Relaxed structures: ZrO2

In ZrO2, one Zr atom in 16 was replaced by Ca, Cd or Sn. All runs used one cell of 48 atoms, in which the atoms and the lattice relaxed.

ZrO2 (P42/nmc), relaxed in r2SCAN+D3(BJ)-ATM:
{"group": "P4_2/nmc", "origin": 2, "cell": {"a": 3.595, "c": 5.21}, "sites": [["O", "4d", 0.25, 0.25, 0.0516], ["Zr", "2a", 0.25, 0.75, 0.25]]}

Ca substituting for Zr in ZrO2 (P42/nmc), 1 in 16, relaxed in r2SCAN:
{"group": "I-42m", "cell": {"a": 10.272, "c": 10.394}, "sites": [["Ca", "2a", 0, 0, 0], ["O", "8i", 0.1171, 0.1171, 0.6451], ["O", "8i", 0.1285, 0.1285, 0.3987], ["O", "8i", 0.1304, 0.1304, 0.1517], ["O", "8i", 0.1341, 0.1341, 0.8851], ["O", "16j", 0.1169, 0.382, 0.845], ["O", "16j", 0.1245, 0.3696, 0.5945], ["Zr", "2b", 0, 0, 0.5], ["Zr", "4c", 0, 0.5, 0], ["Zr", "8i", 0.2476, 0.2476, 0.9969], ["Zr", "16j", 0.0009, 0.2468, 0.7489]]}

Ca substituting for Zr in ZrO2 (P42/nmc), 1 in 16, relaxed in PBEsol:
{"group": "I-42m", "cell": {"a": 10.226, "c": 10.287}, "sites": [["Ca", "2a", 0, 0, 0], ["O", "8i", 0.1172, 0.1172, 0.6433], ["O", "8i", 0.1287, 0.1287, 0.3968], ["O", "8i", 0.1301, 0.1301, 0.1499], ["O", "8i", 0.1339, 0.1339, 0.8836], ["O", "16j", 0.1169, 0.382, 0.848], ["O", "16j", 0.1248, 0.3696, 0.5976], ["Zr", "2b", 0, 0, 0.5], ["Zr", "4c", 0, 0.5, 0], ["Zr", "8i", 0.2475, 0.2475, 0.9972], ["Zr", "16j", 0.0008, 0.2472, 0.749]]}

Ca substituting for Zr in ZrO2 (P42/nmc), 1 in 16, relaxed in r2SCAN+D3(BJ)-ATM:
{"group": "I-42m", "cell": {"a": 10.254, "c": 10.356}, "sites": [["Ca", "2a", 0, 0, 0], ["O", "8i", 0.1174, 0.1174, 0.6445], ["O", "8i", 0.1285, 0.1285, 0.3981], ["O", "8i", 0.1302, 0.1302, 0.151], ["O", "8i", 0.1341, 0.1341, 0.8847], ["O", "16j", 0.117, 0.382, 0.8462], ["O", "16j", 0.1247, 0.3698, 0.5958], ["Zr", "2b", 0, 0, 0.5], ["Zr", "4c", 0, 0.5, 0], ["Zr", "8i", 0.2476, 0.2476, 0.9971], ["Zr", "16j", 0.0009, 0.247, 0.749]]}

Cd substituting for Zr in ZrO2 (P42/nmc), 1 in 16, spin-polarized, relaxed in r2SCAN:
{"group": "I-42m", "cell": {"a": 10.227, "c": 10.455}, "sites": [["Cd", "2a", 0, 0, 0], ["O", "8i", 0.1236, 0.1236, 0.651], ["O", "8i", 0.1253, 0.1253, 0.4022], ["O", "8i", 0.1303, 0.1303, 0.8932], ["O", "8i", 0.1317, 0.1317, 0.1537], ["O", "16j", 0.123, 0.3764, 0.8481], ["O", "16j", 0.1232, 0.3734, 0.5979], ["Zr", "2b", 0, 0, 0.5], ["Zr", "4c", 0, 0.5, 0], ["Zr", "8i", 0.25, 0.25, 0.5013], ["Zr", "16j", 0.0001, 0.2502, 0.7499]]}

Cd substituting for Zr in ZrO2 (P42/nmc), 1 in 16, spin-polarized, relaxed in PBEsol:
{"group": "I-42m", "cell": {"a": 10.183, "c": 10.36}, "sites": [["Cd", "2a", 0, 0, 0], ["O", "8i", 0.1229, 0.1229, 0.6479], ["O", "8i", 0.1257, 0.1257, 0.3999], ["O", "8i", 0.13, 0.13, 0.8905], ["O", "8i", 0.1317, 0.1317, 0.1521], ["O", "16j", 0.1223, 0.3768, 0.8499], ["O", "16j", 0.1234, 0.3727, 0.5996], ["Zr", "2b", 0, 0, 0.5], ["Zr", "4c", 0, 0.5, 0], ["Zr", "8i", 0.2494, 0.2494, 0.0003], ["Zr", "16j", 0.0006, 0.2498, 0.7494]]}

Cd substituting for Zr in ZrO2 (P42/nmc), 1 in 16, spin-polarized, relaxed in r2SCAN+D3(BJ)-ATM:
{"group": "I-42m", "cell": {"a": 10.209, "c": 10.422}, "sites": [["Cd", "2a", 0, 0, 0], ["O", "8i", 0.1232, 0.1232, 0.6498], ["O", "8i", 0.1254, 0.1254, 0.4011], ["O", "8i", 0.13, 0.13, 0.8921], ["O", "8i", 0.1319, 0.1319, 0.1526], ["O", "16j", 0.1228, 0.3729, 0.5983], ["O", "16j", 0.1228, 0.3761, 0.8485], ["Zr", "2b", 0, 0, 0.5], ["Zr", "4c", 0, 0.5, 0], ["Zr", "8i", 0.2498, 0.2498, 0.0009], ["Zr", "16j", 0, 0.2498, 0.7494]]}

Sn substituting for Zr in ZrO2 (P42/nmc), 1 in 16, relaxed in r2SCAN:
{"group": "Fmm2", "cell": {"a": 14.317, "b": 14.507, "c": 10.492}, "sites": [["O", "8c", 0, 0.1221, 0.4059], ["O", "8c", 0, 0.1231, 0.1555], ["O", "8c", 0, 0.1272, 0.6557], ["O", "8c", 0, 0.1442, 0.9092], ["O", "8d", 0.1126, 0, 0.8487], ["O", "8d", 0.1229, 0, 0.5966], ["O", "8d", 0.1264, 0, 0.0997], ["O", "8d", 0.1275, 0, 0.3476], ["O", "16e", 0.1257, 0.2497, 0.0975], ["O", "16e", 0.1284, 0.2409, 0.347], ["O", "16e", 0.2447, 0.1192, 0.9014], ["O", "16e", 0.2475, 0.1244, 0.6517], ["Sn", "4a", 0, 0, 0.7314], ["Zr", "4a", 0, 0, 0.2554], ["Zr", "8b", 0.25, 0.25, 0.2452], ["Zr", "8c", 0, 0.2485, 0.2543], ["Zr", "8d", 0.2455, 0, 0.7524], ["Zr", "16e", 0.1224, 0.1239, 0.0037], ["Zr", "16e", 0.128, 0.1261, 0.4981]]}

Sn substituting for Zr in ZrO2 (P42/nmc), 1 in 16, relaxed in PBEsol:
{"group": "Fmm2", "cell": {"a": 14.294, "b": 14.4, "c": 10.372}, "sites": [["O", "8c", 0, 0.1225, 0.152], ["O", "8c", 0, 0.1238, 0.6516], ["O", "8c", 0, 0.1256, 0.402], ["O", "8c", 0, 0.1397, 0.9047], ["O", "8d", 0.116, 0, 0.8513], ["O", "8d", 0.1252, 0, 0.35], ["O", "8d", 0.1288, 0, 0.1012], ["O", "8d", 0.1289, 0, 0.5989], ["O", "16e", 0.1218, 0.2495, 0.6014], ["O", "16e", 0.1284, 0.2448, 0.3512], ["O", "16e", 0.2466, 0.1192, 0.8987], ["O", "16e", 0.2496, 0.1266, 0.6489], ["Sn", "4a", 0, 0, 0.7405], ["Zr", "4a", 0, 0, 0.2534], ["Zr", "8b", 0.25, 0.25, 0.2481], ["Zr", "8c", 0, 0.2491, 0.2533], ["Zr", "8d", 0.2479, 0, 0.7499], ["Zr", "16e", 0.1234, 0.125, 0.0025], ["Zr", "16e", 0.1271, 0.1254, 0.4988]]}

Sn substituting for Zr in ZrO2 (P42/nmc), 1 in 16, relaxed in r2SCAN+D3(BJ)-ATM:
{"group": "Fmm2", "cell": {"a": 14.302, "b": 14.471, "c": 10.45}, "sites": [["O", "8c", 0, 0.1229, 0.1544], ["O", "8c", 0, 0.123, 0.4048], ["O", "8c", 0, 0.1264, 0.6547], ["O", "8c", 0, 0.143, 0.9078], ["O", "8d", 0.1133, 0, 0.8493], ["O", "8d", 0.124, 0, 0.5974], ["O", "8d", 0.127, 0, 0.3484], ["O", "8d", 0.1272, 0, 0.1002], ["O", "16e", 0.1247, 0.2498, 0.0987], ["O", "16e", 0.1284, 0.242, 0.3483], ["O", "16e", 0.2452, 0.1193, 0.9005], ["O", "16e", 0.2479, 0.1249, 0.6509], ["Sn", "4a", 0, 0, 0.7333], ["Zr", "4a", 0, 0, 0.255], ["Zr", "8b", 0.25, 0.25, 0.2461], ["Zr", "8c", 0, 0.2486, 0.254], ["Zr", "8d", 0.2461, 0, 0.7518], ["Zr", "16e", 0.1227, 0.1242, 0.0033], ["Zr", "16e", 0.1278, 0.126, 0.4984]]}
